Tetragonal CoPd2Si6 from first principles

This crystal was built from CoNi2Si6 (I4/mmm; itself made from NiSi2 by substitution) by replacing Ni by Pd.

How was it computed?
The geometry is from PBE (Quantum ESPRESSO, 45 Ry cutoff) under symmetry constraints. Values from the machine-learned potential PET-OMat-S follow a separate relaxation.

Computing times, on virtual CPUs of a shared server
Method | k-points | One run
PBE (Quantum ESPRESSO) | 9×9×9 | 92 s on 8 CPUs
SCAN (VASP) | 9×9×9 | not given
PET-OMat-S | n/a | under 1 s on 1 CPU
One run is the wall time to compute the 9-atom cell from scratch, at fixed geometry with those k-points, plus any analysis of its bands, orbitals and charges, which differs between methods.

The density of states is a broadened average over interpolated bands, and can be 20% or more from the value at the Fermi level itself. The properties listed below are for a state with no moment on Co.

Where are the atoms?
Tetragonal, I4/mmm (No. 139), with a = 3.828 Å, c = 18.426 Å
Si 8g (0, 1/2, 0.0719), 4d (0, 1/2, 1/4)
Co 2a (0, 0, 0)
Pd 4e (0, 0, 0.3400)

What does the calculation predict?
Property | PBE | PET-OMat-S
Formation energy (eV/atom) | −0.291 | −0.300
Volume per atom (Å³) | 15.00 | 14.97
Bulk modulus (GPa) | n/a | 129
Density of states at E_F (states/eV per atom) | 0.25 | n/a
Shear modulus (GPa) | n/a | 30
Highest phonon at Γ (cm⁻¹) | n/a | 364

It has no band gap in PBE. All-electron PW91 in the program Elk has no result, as it failed a test of convergence.

What is known of its stability?
At 0 K, local-orbital PBE in the program CP2K finds no imaginary vibration at the zone centre.